Relaxed structures: Ba2VPO7

One point defect at a time was put into Ba2VPO7: O vacancy (site 2 of 5); O vacancy (site 3 of 5); Ba interstitial. The perfect cell has 33 atoms. Its lattice was held, and the atoms relaxed.

Ba2VPO7 (Cm), relaxed in r2SCAN+D3(BJ)-ATM:
{"group": "Cm", "cell": {"a": 7.749, "b": 10.065, "c": 4.931, "beta": 99.12}, "sites": [["Ba", "4b", 0.4945, 0.2972, 0.0022], ["O", "2a", 0.1372, 0, 0.3157], ["O", "2a", 0.3169, 0.5, 0.7528], ["O", "2a", 0.4601, 0, 0.4868], ["O", "4b", 0.2314, 0.3621, 0.2748], ["O", "4b", 0.2589, 0.1261, 0.7472], ["P", "2a", 0.2706, 0, 0.578], ["V", "2a", 0.1893, 0.5, 0.4457]]}

A neutral O vacancy (site 2 of 5) in Ba2VPO7 (Cm), 33-atom cell, relaxed in HSE06:
32
Lattice="7.0089 0 4.7593 4.6008 -5.092 -5.025 4.6008 5.092 -5.025" pbc="T T T"
O 10.377 0 -8.533
P 11.272 0 -7.27
O 10.951 -1.265 -6.426
O 7.266 0 -6.395
O 10.951 1.265 -6.426
Ba 8.473 -1.97 -5.186
Ba 8.473 1.97 -5.186
O 13.892 -1.382 -3.909
O 13.892 1.382 -3.909
O 6.134 -1.368 -3.803
O 6.134 1.368 -3.803
O 9.637 -3.722 -3.736
O 9.637 3.722 -3.736
O 9.302 0 -3.502
V 13.453 0 -3.078
V 5.721 0 -2.941
O 11.68 0 -2.746
O 3.931 0 -2.633
P 10.163 0 -2.244
P 2.433 0 -2.099
O 6.521 0 -1.475
O 9.969 -1.267 -1.408
O 9.969 1.267 -1.408
O 2.24 -1.274 -1.278
O 2.24 1.274 -1.278
Ba 11.584 -3.13 -0.242
Ba 11.584 3.13 -0.242
Ba 7.697 -1.986 -0.135
Ba 7.697 1.986 -0.135
O 8.524 0 1.44
V 4.658 0 2.157
O 5.504 0 3.589

A neutral O vacancy (site 2 of 5) in Ba2VPO7 (Cm), 33-atom cell, relaxed in PBEsol:
32
Lattice="6.9834 0 4.7274 4.5736 -5.0517 -4.9759 4.5736 5.0517 -4.9759" pbc="T T T"
O 10.296 0 -8.484
P 11.2 0 -7.211
O 10.86 -1.272 -6.359
O 10.86 1.272 -6.359
O 7.206 0 -6.285
Ba 8.432 -1.961 -5.148
Ba 8.432 1.961 -5.148
Ba 4.546 -3.09 -4.945
Ba 4.546 3.09 -4.945
O 13.849 -1.396 -3.856
O 13.849 1.396 -3.856
O 6.141 -1.381 -3.773
O 6.141 1.381 -3.773
O 9.648 -3.675 -3.703
O 9.648 3.675 -3.703
O 9.215 0 -3.48
V 13.386 0 -3.028
V 5.715 0 -2.908
O 11.607 0 -2.733
O 3.92 0 -2.627
P 10.08 0 -2.213
P 2.412 0 -2.078
O 9.896 -1.277 -1.372
O 6.508 0 -1.419
O 9.896 1.277 -1.372
O 2.226 -1.284 -1.251
O 2.226 1.284 -1.251
Ba 7.643 -1.984 -0.104
Ba 7.643 1.984 -0.104
O 8.468 0 1.426
V 4.662 0 2.142
O 5.496 0 3.596

A neutral O vacancy (site 2 of 5) in Ba2VPO7 (Cm), 33-atom cell, relaxed in r2SCAN:
32
Lattice="7.0475 0 4.7604 4.5931 -5.0691 -4.9775 4.5931 5.0691 -4.9775" pbc="T T T"
O 10.37 0 -8.482
P 11.267 0 -7.216
O 10.935 -1.265 -6.368
O 10.935 1.265 -6.368
O 7.173 0 -6.246
Ba 8.486 -1.977 -5.158
Ba 8.486 1.977 -5.158
O 13.956 -1.398 -3.784
O 13.956 1.398 -3.784
O 9.709 -3.688 -3.671
O 6.179 -1.383 -3.732
O 6.179 1.383 -3.732
O 9.709 3.688 -3.671
O 9.281 0 -3.464
V 13.468 0 -2.978
V 5.741 0 -2.882
O 11.672 0 -2.746
O 3.928 0 -2.649
P 10.155 0 -2.213
P 2.432 0 -2.093
O 9.977 -1.268 -1.373
O 6.499 0 -1.378
O 9.977 1.268 -1.373
O 2.248 -1.275 -1.269
O 2.248 1.275 -1.269
Ba 11.616 -3.088 -0.202
Ba 11.616 3.088 -0.202
Ba 7.703 -2.001 -0.081
Ba 7.703 2.001 -0.081
O 8.546 0 1.457
V 4.698 0 2.166
O 5.504 0 3.636

A neutral O vacancy (site 2 of 5) in Ba2VPO7 (Cm), 33-atom cell, relaxed in r2SCAN+D3(BJ)-ATM:
32
Lattice="7.0471 0 4.7536 4.5756 -5.0324 -4.9449 4.5756 5.0324 -4.9449" pbc="T T T"
O 10.341 0 -8.439
P 11.234 0 -7.173
O 10.896 -1.262 -6.326
O 10.896 1.262 -6.326
O 7.09 0 -6.16
Ba 8.467 -1.971 -5.137
Ba 8.467 1.971 -5.137
O 6.183 -1.385 -3.679
O 13.955 -1.399 -3.707
O 6.183 1.385 -3.679
O 13.955 1.399 -3.707
O 9.698 -3.652 -3.628
O 9.698 3.652 -3.628
O 9.239 0 -3.439
V 13.44 0 -2.921
V 5.736 0 -2.84
O 11.636 0 -2.76
O 3.918 0 -2.647
P 10.127 0 -2.201
P 2.423 0 -2.09
O 9.961 -1.266 -1.357
O 9.961 1.266 -1.357
O 2.239 -1.273 -1.265
O 6.469 0 -1.325
O 2.239 1.273 -1.265
Ba 11.604 -3.051 -0.178
Ba 11.604 3.051 -0.178
Ba 7.694 -2.003 -0.059
Ba 7.694 2.003 -0.059
O 8.534 0 1.457
V 4.696 0 2.172
O 5.482 0 3.65

A neutral O vacancy (site 3 of 5) in Ba2VPO7 (Cm), 33-atom cell, relaxed in HSE06:
32
Lattice="7.0089 0 4.7593 4.6008 -5.092 -5.025 4.6008 5.092 -5.025" pbc="T T T"
O 12.473 0 -7.616
P 10.819 0 -7.313
O 10.64 -1.269 -6.412
O 7.32 0 -6.417
O 10.64 1.269 -6.412
Ba 8.438 -2.015 -5.074
Ba 8.438 2.015 -5.074
O 13.901 -1.371 -3.943
O 13.901 1.371 -3.943
O 6.098 -1.366 -3.78
O 6.098 1.366 -3.78
O 9.316 0 -3.496
V 13.482 0 -3.083
V 5.71 0 -2.901
O 11.705 0 -2.728
O 3.944 0 -2.493
P 10.183 0 -2.248
P 2.407 0 -2.063
O 6.593 0 -1.493
O 9.98 -1.269 -1.417
O 9.98 1.269 -1.417
O 2.181 -1.266 -1.229
O 2.181 1.266 -1.229
Ba 11.542 -3.05 -0.271
Ba 11.542 3.05 -0.271
Ba 7.663 -2.033 -0.171
Ba 7.663 2.033 -0.171
O 5.412 -1.379 1.188
O 5.412 1.379 1.188
O 8.591 0 1.419
V 5.011 0 2.061
O 5.888 0 3.49

A neutral O vacancy (site 3 of 5) in Ba2VPO7 (Cm), 33-atom cell, relaxed in PBEsol:
32
Lattice="6.9834 0 4.7274 4.5736 -5.0517 -4.9759 4.5736 5.0517 -4.9759" pbc="T T T"
O 12.414 0 -7.54
P 10.734 0 -7.269
O 10.548 -1.279 -6.365
O 10.548 1.279 -6.365
O 7.286 0 -6.307
Ba 8.386 -2.02 -5.02
Ba 8.386 2.02 -5.02
O 13.86 -1.384 -3.89
O 13.86 1.384 -3.89
O 6.101 -1.378 -3.74
O 6.101 1.378 -3.74
O 9.243 0 -3.483
V 13.427 0 -3.026
V 5.698 0 -2.856
O 11.645 0 -2.707
O 3.927 0 -2.476
P 10.109 0 -2.222
P 2.371 0 -2.054
O 9.912 -1.279 -1.386
O 6.581 0 -1.429
O 9.912 1.279 -1.386
O 2.146 -1.275 -1.216
O 2.146 1.275 -1.216
Ba 11.488 -3.012 -0.237
Ba 7.625 -2.039 -0.162
Ba 7.625 2.039 -0.162
Ba 11.488 3.012 -0.237
O 5.422 -1.393 1.181
O 5.422 1.393 1.181
O 8.539 0 1.379
V 5.015 0 2.058
O 5.891 0 3.506

A neutral O vacancy (site 3 of 5) in Ba2VPO7 (Cm), 33-atom cell, relaxed in r2SCAN:
32
Lattice="7.0475 0 4.7604 4.5931 -5.0691 -4.9775 4.5931 5.0691 -4.9775" pbc="T T T"
O 12.485 0 -7.519
P 10.81 0 -7.279
O 10.605 -1.27 -6.383
O 10.605 1.27 -6.383
O 7.245 0 -6.269
Ba 8.437 -2.042 -5.023
Ba 8.437 2.042 -5.023
O 13.963 -1.385 -3.826
O 13.963 1.385 -3.826
O 6.151 -1.38 -3.693
O 6.151 1.38 -3.693
O 9.3 0 -3.465
V 13.505 0 -2.981
V 5.729 0 -2.827
O 11.703 0 -2.732
O 3.938 0 -2.503
P 10.18 0 -2.224
P 2.39 0 -2.079
O 9.992 -1.27 -1.389
O 6.569 0 -1.377
O 9.992 1.27 -1.389
O 2.164 -1.267 -1.245
O 2.164 1.267 -1.245
Ba 11.584 -3.006 -0.208
Ba 7.69 -2.065 -0.154
Ba 7.69 2.065 -0.154
Ba 11.584 3.006 -0.208
O 5.472 -1.393 1.231
O 5.472 1.393 1.231
O 8.622 0 1.396
V 5.059 0 2.099
O 5.917 0 3.554

A neutral O vacancy (site 3 of 5) in Ba2VPO7 (Cm), 33-atom cell, relaxed in r2SCAN+D3(BJ)-ATM:
32
Lattice="7.0471 0 4.7536 4.5756 -5.0324 -4.9449 4.5756 5.0324 -4.9449" pbc="T T T"
O 12.45 0 -7.466
P 10.773 0 -7.252
O 10.556 -1.268 -6.358
O 10.556 1.268 -6.358
O 7.178 0 -6.185
Ba 8.414 -2.044 -4.989
Ba 8.414 2.044 -4.989
O 13.955 -1.385 -3.754
O 13.955 1.385 -3.754
O 6.159 -1.38 -3.638
O 6.159 1.38 -3.638
O 9.262 0 -3.44
V 13.478 0 -2.923
V 5.724 0 -2.783
O 11.669 0 -2.736
O 3.925 0 -2.501
P 10.154 0 -2.208
P 2.376 0 -2.082
O 9.975 -1.269 -1.371
O 9.975 1.269 -1.371
O 6.538 0 -1.32
O 2.149 -1.265 -1.247
O 2.149 1.265 -1.247
Ba 11.574 -2.972 -0.17
Ba 11.574 2.972 -0.17
Ba 7.683 -2.073 -0.146
Ba 7.683 2.073 -0.146
O 5.485 -1.393 1.25
O 5.485 1.393 1.25
O 8.611 0 1.386
V 5.065 0 2.112
O 5.905 0 3.576

A neutral Ba interstitial in Ba2VPO7 (Cm), 33-atom cell, spin-polarized, relaxed in HSE06:
34
Lattice="7.0089 0 4.7593 4.6008 -5.092 -5.025 4.6008 5.092 -5.025" pbc="T T T"
O 9.887 -0.027 -8.32
P 10.855 0.043 -7.131
O 7.099 0.258 -6.555
O 10.802 -1.28 -6.363
O 10.548 1.264 -6.251
Ba 8.392 -1.905 -5.549
Ba 8.292 1.957 -5.051
Ba 4.594 -3.172 -5.015
Ba 4.484 3.035 -4.781
O 13.838 1.424 -4.472
O 13.896 -1.562 -4.014
O 9.721 -3.368 -3.794
O 6.313 -1.475 -3.721
O 6.02 1.278 -3.611
Ba 11.911 2.867 -3.553
O 9.181 -0.187 -3.416
V 13.538 -0.002 -3.369
O 11.649 0.2 -3.356
V 5.784 -0.158 -2.81
O 7.693 -4.81 -2.655
P 10.364 0.088 -2.472
O 4.043 -0.348 -2.361
P 2.502 -0.116 -2.083
Ba 8.228 -2.312 -1.877
O 10.207 1.471 -1.809
O 10.515 -1.046 -1.465
O 6.721 -0.155 -1.448
O 2.023 -1.373 -1.331
O 2.338 1.15 -1.26
Ba 7.515 1.939 0.031
O 5.076 -1.178 0.734
O 8.807 -0.025 1.33
V 4.931 0.037 1.899
O 6.094 -0.172 3.142

A neutral Ba interstitial in Ba2VPO7 (Cm), 33-atom cell, spin-polarized, relaxed in PBEsol:
34
Lattice="6.9834 0 4.7274 4.5736 -5.0517 -4.9759 4.5736 5.0517 -4.9759" pbc="T T T"
O 9.743 -0.035 -8.143
P 10.782 0.084 -7
O 7.003 0.275 -6.485
O 10.805 -1.232 -6.204
O 10.5 1.325 -6.122
Ba 8.336 -1.879 -5.578
Ba 8.188 1.934 -4.965
Ba 4.65 -3.108 -4.909
Ba 4.459 3.002 -4.742
O 13.832 1.382 -4.409
O 13.837 -1.587 -3.867
O 9.635 -3.335 -3.81
O 6.381 -1.459 -3.718
O 5.982 1.343 -3.497
O 9.133 -0.181 -3.401
O 11.609 0.191 -3.407
V 13.456 0.006 -3.345
O 7.614 -4.698 -2.675
V 5.781 -0.161 -2.738
P 10.335 0.087 -2.469
O 4.019 -0.466 -2.329
P 2.484 -0.166 -2.078
Ba 8.209 -2.254 -1.891
O 10.209 1.482 -1.809
O 10.528 -1.06 -1.469
O 1.939 -1.417 -1.331
O 6.722 -0.22 -1.326
O 2.325 1.111 -1.244
Ba 7.454 1.889 0.045
O 4.99 -1.18 0.748
O 8.782 -0.051 1.28
Ba 7.235 -2.175 1.372
V 4.877 0.061 1.884
O 6.083 -0.163 3.084

A neutral Ba interstitial in Ba2VPO7 (Cm), 33-atom cell, spin-polarized, relaxed in r2SCAN:
34
Lattice="7.0475 0 4.7604 4.5931 -5.0691 -4.9775 4.5931 5.0691 -4.9775" pbc="T T T"
O 9.759 -0.111 -8.107
P 10.841 0.067 -7.021
O 6.943 0.357 -6.452
O 10.924 -1.22 -6.197
O 10.544 1.316 -6.171
Ba 8.404 -1.851 -5.622
Ba 4.646 -3.146 -4.894
Ba 8.238 1.932 -4.924
Ba 4.453 2.956 -4.771
O 13.889 1.43 -4.431
O 9.68 -3.349 -3.832
O 13.957 -1.586 -3.818
O 6.382 -1.401 -3.679
O 9.198 -0.211 -3.399
O 11.663 0.209 -3.442
O 5.977 1.346 -3.354
V 13.55 0.018 -3.3
O 7.613 -4.719 -2.752
V 5.806 -0.172 -2.659
P 10.418 0.069 -2.5
O 4.068 -0.49 -2.244
P 2.522 -0.16 -2.048
Ba 8.304 -2.302 -1.86
O 10.257 1.446 -1.819
O 10.639 -1.076 -1.512
O 1.955 -1.386 -1.305
O 6.764 -0.233 -1.286
O 2.375 1.12 -1.239
Ba 7.52 1.937 0.129
O 5.035 -1.199 0.749
O 8.944 -0.046 1.326
Ba 7.318 -2.175 1.401
V 4.9 0.054 1.872
O 6.118 -0.125 3.081

A neutral Ba interstitial in Ba2VPO7 (Cm), 33-atom cell, spin-polarized, relaxed in r2SCAN+D3(BJ)-ATM:
34
Lattice="7.0471 0 4.7536 4.5756 -5.0324 -4.9449 4.5756 5.0324 -4.9449" pbc="T T T"
O 9.672 -0.116 -8.001
P 10.806 0.082 -6.968
O 6.854 0.365 -6.38
O 10.937 -1.198 -6.143
O 10.53 1.332 -6.113
Ba 8.397 -1.833 -5.611
Ba 4.647 -3.118 -4.858
Ba 8.198 1.907 -4.878
Ba 4.436 2.906 -4.74
O 13.872 1.427 -4.385
O 9.664 -3.32 -3.83
O 13.939 -1.581 -3.754
O 6.385 -1.38 -3.646
O 9.176 -0.216 -3.371
O 11.636 0.218 -3.422
O 5.95 1.351 -3.254
V 13.518 0.026 -3.25
O 7.558 -4.662 -2.797
V 5.801 -0.186 -2.597
P 10.395 0.073 -2.476
O 4.066 -0.539 -2.202
P 2.525 -0.173 -2.035
Ba 8.313 -2.294 -1.833
O 10.219 1.448 -1.797
O 10.632 -1.066 -1.486
O 1.926 -1.384 -1.294
O 6.764 -0.265 -1.226
O 2.386 1.11 -1.231
Ba 7.53 1.925 0.132
O 5.006 -1.206 0.754
O 8.973 -0.051 1.322
Ba 7.299 -2.14 1.386
V 4.878 0.062 1.856
O 6.103 -0.11 3.061
